Computed properties of NbMoO5 (Amm2)

This crystal was modelled from IrMoO5 (Pm; itself made from Ta2O5 by substitution) by replacing Ir by Nb.

PBE: plane-wave DFT (VASP), gave the structure
PET-OMat-S: machine-learned potential, relaxed for itself
r2SCAN: meta-GGA DFT (our DFT code), relaxed for itself

Computing times, on virtual CPUs of a shared Intel Xeon (Granite Rapids) server
Method | k-points | One run
PBE (VASP) | 10×10×10 | not given
r2SCAN (our DFT code) | 10×10×10 | 96 s on 6 CPUs
PET-OMat-S | n/a | under 1 s on 1 CPU
One run is the wall time to compute the 7-atom cell from scratch, at fixed geometry with those k-points, plus any analysis of its bands, orbitals and charges, which differs between methods.

A machine-learned potential finds that this structure, once disturbed, distorts and gains at least 11 meV per atom. The density of states is a broadened average over interpolated bands, and can be 20% or more from the value at the Fermi level itself. PBE often misses the gap of magnetic compounds like this one. Bulk NbMoO5 was computed with parallel spins. At its relaxed geometry under PBE, one antiparallel start ends about 25 meV per magnetic atom higher, and no other order was tried.

The crystal is orthorhombic (Amm2). Its primitive cell in POSCAR format:
NbMoO5
1.0
0 3.8524 0
3.8221 0 0
0 -1.9262 -6.5357
O Mo Nb
5 1 1
Direct
0.6544 0.5 0.8087
0.346 0.5 0.1921
0.1852 0 0.8705
0.834 0 0.1681
0.4977 0 0.4955
0.3457 0 0.1913
0.6369 0 0.7738

At 0 K, PET-OMat-S finds it unstable, with imaginary vibration at the zone centre (down to 172i cm⁻¹).

Method | Formation energy (eV/atom) | Spin moment per atom (μB) | Volume per atom (Å³) | Density of states at E_F (states/eV per atom)
PBE | −2.300 | 0.09 | 13.75 | 0.24
PET-OMat-S | n/a | n/a | 14.09 | n/a
r2SCAN | −2.437 | 0.12 | 13.47 | 0.15

It has no band gap in PBE, and the states at the Fermi level are mainly Mo d.